Relaxed structures: TaNbIr6

Biaxial strain was applied to TaNbIr6 in the (0001) plane. Positive strain is tensile. The atoms and the rest of the lattice relaxed, so that the only stress is the imposed one.

TaNbIr6 (P-6m2), relaxed in PBEsol (VASP):
{"group": "P-6m2", "cell": {"a": 5.52, "c": 4.44}, "sites": [["Ir", "3j", 0.3288, 0.1644, 0], ["Ir", "3k", 0.1639, 0.3278, 0.5], ["Nb", "1f", "2/3", "1/3", 0.5], ["Ta", "1c", "1/3", "2/3", 0]]}

TaNbIr6 (P-6m2), relaxed in TM (VASP):
{"group": "P-6m2", "cell": {"a": 5.525, "c": 4.446}, "sites": [["Ir", "3j", 0.1642, 0.3284, 0], ["Ir", "3k", 0.3276, 0.1638, 0.5], ["Nb", "1d", "1/3", "2/3", 0.5], ["Ta", "1e", "2/3", "1/3", 0]]}

TaNbIr6 (P-6m2), +1.5% biaxial strain in the (0001) plane, relaxed in r2SCAN (VASP):
{"group": "P-6m2", "cell": {"a": 5.633, "c": 4.426}, "sites": [["Ir", "3j", 0.1644, 0.3288, 0], ["Ir", "3k", 0.3279, 0.1639, 0.5], ["Nb", "1d", "1/3", "2/3", 0.5], ["Ta", "1e", "2/3", "1/3", 0]]}

TaNbIr6 (P-6m2), +1.5% biaxial strain in the (0001) plane, relaxed in PBEsol (VASP):
{"group": "P-6m2", "cell": {"a": 5.603, "c": 4.403}, "sites": [["Ir", "3j", 0.1644, 0.3288, 0], ["Ir", "3k", 0.3277, 0.1639, 0.5], ["Nb", "1d", "1/3", "2/3", 0.5], ["Ta", "1e", "2/3", "1/3", 0]]}

TaNbIr6 (P-6m2), +1.5% biaxial strain in the (0001) plane, relaxed in TM (VASP):
{"group": "P-6m2", "cell": {"a": 5.608, "c": 4.412}, "sites": [["Ir", "3j", 0.1642, 0.3283, 0], ["Ir", "3k", 0.3275, 0.1637, 0.5], ["Nb", "1d", "1/3", "2/3", 0.5], ["Ta", "1e", "2/3", "1/3", 0]]}

TaNbIr6 (P-6m2), +3% biaxial strain in the (0001) plane, relaxed in r2SCAN (VASP):
{"group": "P-6m2", "cell": {"a": 5.716, "c": 4.388}, "sites": [["Ir", "3j", 0.1645, 0.329, 0], ["Ir", "3k", 0.3281, 0.1641, 0.5], ["Nb", "1d", "1/3", "2/3", 0.5], ["Ta", "1e", "2/3", "1/3", 0]]}

TaNbIr6 (P-6m2), +3% biaxial strain in the (0001) plane, relaxed in PBEsol (VASP):
{"group": "P-6m2", "cell": {"a": 5.686, "c": 4.366}, "sites": [["Ir", "3j", 0.1644, 0.3289, 0], ["Ir", "3k", 0.3278, 0.1639, 0.5], ["Nb", "1d", "1/3", "2/3", 0.5], ["Ta", "1e", "2/3", "1/3", 0]]}

TaNbIr6 (P-6m2), +3% biaxial strain in the (0001) plane, relaxed in TM (VASP):
{"group": "P-6m2", "cell": {"a": 5.691, "c": 4.376}, "sites": [["Ir", "3j", 0.1642, 0.3283, 0], ["Ir", "3k", 0.3275, 0.1637, 0.5], ["Nb", "1d", "1/3", "2/3", 0.5], ["Ta", "1e", "2/3", "1/3", 0]]}

TaNbIr6 (P-6m2), +4.5% biaxial strain in the (0001) plane, relaxed in r2SCAN (VASP):
{"group": "P-6m2", "cell": {"a": 5.799, "c": 4.349}, "sites": [["Ir", "3j", 0.3286, 0.1643, 0], ["Ir", "3k", 0.1648, 0.3296, 0.5], ["Nb", "1c", "1/3", "2/3", 0], ["Ta", "1f", "2/3", "1/3", 0.5]]}

TaNbIr6 (P-6m2), +4.5% biaxial strain in the (0001) plane, relaxed in PBEsol (VASP):
{"group": "P-6m2", "cell": {"a": 5.768, "c": 4.328}, "sites": [["Ir", "3j", 0.1646, 0.3293, 0], ["Ir", "3k", 0.328, 0.164, 0.5], ["Nb", "1d", "1/3", "2/3", 0.5], ["Ta", "1e", "2/3", "1/3", 0]]}

TaNbIr6 (P-6m2), +4.5% biaxial strain in the (0001) plane, relaxed in TM (VASP):
{"group": "P-6m2", "cell": {"a": 5.773, "c": 4.339}, "sites": [["Ir", "3j", 0.3286, 0.1643, 0], ["Ir", "3k", 0.1638, 0.3277, 0.5], ["Nb", "1f", "2/3", "1/3", 0.5], ["Ta", "1c", "1/3", "2/3", 0]]}

TaNbIr6 (P-6m2), +4.5% biaxial strain in the (0001) plane, other dimensions held, relaxed in r2SCAN (VASP):
{"group": "P-6m2", "cell": {"a": 5.799, "c": 4.463}, "sites": [["Ir", "3j", 0.3275, 0.1637, 0], ["Ir", "3k", 0.1641, 0.3282, 0.5], ["Nb", "1c", "1/3", "2/3", 0], ["Ta", "1f", "2/3", "1/3", 0.5]]}

TaNbIr6 (P-6m2), +4.5% biaxial strain in the (0001) plane, other dimensions held, relaxed in PBEsol (VASP):
{"group": "P-6m2", "cell": {"a": 5.768, "c": 4.439}, "sites": [["Ir", "3j", 0.164, 0.328, 0], ["Ir", "3k", 0.327, 0.1635, 0.5], ["Nb", "1d", "1/3", "2/3", 0.5], ["Ta", "1e", "2/3", "1/3", 0]]}

TaNbIr6 (P-6m2), +4.5% biaxial strain in the (0001) plane, other dimensions held, relaxed in TM (VASP):
{"group": "P-6m2", "cell": {"a": 5.773, "c": 4.446}, "sites": [["Ir", "3j", 0.3274, 0.1637, 0], ["Ir", "3k", 0.1634, 0.3268, 0.5], ["Nb", "1f", "2/3", "1/3", 0.5], ["Ta", "1c", "1/3", "2/3", 0]]}
